Relaxed structures: Cd2GeSiO6

A uniaxial stress strained Cd2GeSiO6 along [0001]. Positive strain is tensile. The atoms and the rest of the lattice relaxed, so that the only stress is the imposed one.

Cd2GeSiO6 (R3), relaxed in r2SCAN:
{"group": "R3", "cell": {"a": 5.0, "c": 15.006}, "sites": [["Cd", "3a", 0, 0, 0.3673], ["Cd", "3a", 0, 0, 0.6347], ["Ge", "3a", 0, 0, 0.8395], ["O", "9b", 0.0631, 0.7242, 0.7643], ["O", "9b", 0.0656, 0.3553, 0.9015], ["Si", "3a", 0, 0, 0.1611]]}

Cd2GeSiO6 (R3), relaxed in r2SCAN+rVV10:
{"group": "R3", "cell": {"a": 4.99, "c": 14.933}, "sites": [["Cd", "3a", 0, 0, 0.3673], ["Cd", "3a", 0, 0, 0.635], ["Ge", "3a", 0, 0, 0.8397], ["O", "9b", 0.0633, 0.7244, 0.7639], ["O", "9b", 0.0655, 0.3553, 0.9018], ["Si", "3a", 0, 0, 0.1609]]}

Cd2GeSiO6 (R3), +0.8% uniaxial strain along [0001], relaxed in r2SCAN:
{"group": "R3", "cell": {"a": 4.991, "c": 15.126}, "sites": [["Cd", "3a", 0, 0, 0.3669], ["Cd", "3a", 0, 0, 0.6349], ["Ge", "3a", 0, 0, 0.8393], ["O", "9b", 0.0626, 0.7236, 0.7647], ["O", "9b", 0.0651, 0.3552, 0.9012], ["Si", "3a", 0, 0, 0.1613]]}

Cd2GeSiO6 (R3), +0.8% uniaxial strain along [0001], relaxed in PBEsol:
{"group": "R3", "cell": {"a": 5.002, "c": 15.079}, "sites": [["Cd", "3a", 0, 0, 0.3657], ["Cd", "3a", 0, 0, 0.6324], ["Ge", "3a", 0, 0, 0.1607], ["O", "9b", 0.0057, 0.61, 0.5692], ["O", "9b", 0.0229, 0.3986, 0.4317], ["Si", "3a", 0, 0, 0.8386]]}

Cd2GeSiO6 (R3), +1.6% uniaxial strain along [0001], relaxed in r2SCAN:
{"group": "R3", "cell": {"a": 4.984, "c": 15.246}, "sites": [["Cd", "3a", 0, 0, 0.365], ["Cd", "3a", 0, 0, 0.6334], ["Ge", "3a", 0, 0, 0.161], ["O", "9b", 0.0057, 0.6102, 0.5682], ["O", "9b", 0.0217, 0.3981, 0.4325], ["Si", "3a", 0, 0, 0.8385]]}

Cd2GeSiO6 (R3), +1.6% uniaxial strain along [0001], relaxed in PBEsol:
{"group": "R3", "cell": {"a": 4.994, "c": 15.198}, "sites": [["Cd", "3a", 0, 0, 0.3656], ["Cd", "3a", 0, 0, 0.6327], ["Ge", "3a", 0, 0, 0.161], ["O", "9b", 0.0058, 0.6105, 0.5688], ["O", "9b", 0.0227, 0.3982, 0.432], ["Si", "3a", 0, 0, 0.8384]]}

Cd2GeSiO6 (R3), +2.4% uniaxial strain along [0001], relaxed in r2SCAN:
{"group": "R3", "cell": {"a": 4.976, "c": 15.366}, "sites": [["Cd", "3a", 0, 0, 0.3664], ["Cd", "3a", 0, 0, 0.635], ["Ge", "3a", 0, 0, 0.8388], ["O", "9b", 0.0617, 0.7226, 0.7655], ["O", "9b", 0.0644, 0.3549, 0.9005], ["Si", "3a", 0, 0, 0.1617]]}

Cd2GeSiO6 (R3), +2.4% uniaxial strain along [0001], relaxed in PBEsol:
{"group": "R3", "cell": {"a": 4.987, "c": 15.318}, "sites": [["Cd", "3a", 0, 0, 0.3671], ["Cd", "3a", 0, 0, 0.6345], ["Ge", "3a", 0, 0, 0.8388], ["O", "9b", 0.0615, 0.7223, 0.765], ["O", "9b", 0.0645, 0.3559, 0.901], ["Si", "3a", 0, 0, 0.1618]]}

Cd2GeSiO6 (R3), +2.4% uniaxial strain along [0001], relaxed in r2SCAN+rVV10:
{"group": "R3", "cell": {"a": 4.966, "c": 15.292}, "sites": [["Cd", "3a", 0, 0, 0.3661], ["Cd", "3a", 0, 0, 0.6356], ["Ge", "3a", 0, 0, 0.839], ["O", "9b", 0.0618, 0.7228, 0.7652], ["O", "9b", 0.0642, 0.3549, 0.9007], ["Si", "3a", 0, 0, 0.1616]]}

Cd2GeSiO6 (R3), +2.4% uniaxial strain along [0001], other dimensions held, relaxed in r2SCAN:
{"group": "R3", "cell": {"a": 4.999, "c": 15.366}, "sites": [["Cd", "3a", 0, 0, 0.3657], ["Cd", "3a", 0, 0, 0.633], ["Ge", "3a", 0, 0, 0.1612], ["O", "9b", 0.0058, 0.6105, 0.5677], ["O", "9b", 0.0217, 0.3982, 0.4329], ["Si", "3a", 0, 0, 0.8382]]}

Cd2GeSiO6 (R3), +2.4% uniaxial strain along [0001], other dimensions held, relaxed in PBEsol:
{"group": "R3", "cell": {"a": 5.01, "c": 15.318}, "sites": [["Cd", "3a", 0, 0, 0.3663], ["Cd", "3a", 0, 0, 0.6324], ["Ge", "3a", 0, 0, 0.1612], ["O", "9b", 0.0058, 0.6108, 0.5683], ["O", "9b", 0.0227, 0.3983, 0.4324], ["Si", "3a", 0, 0, 0.8382]]}
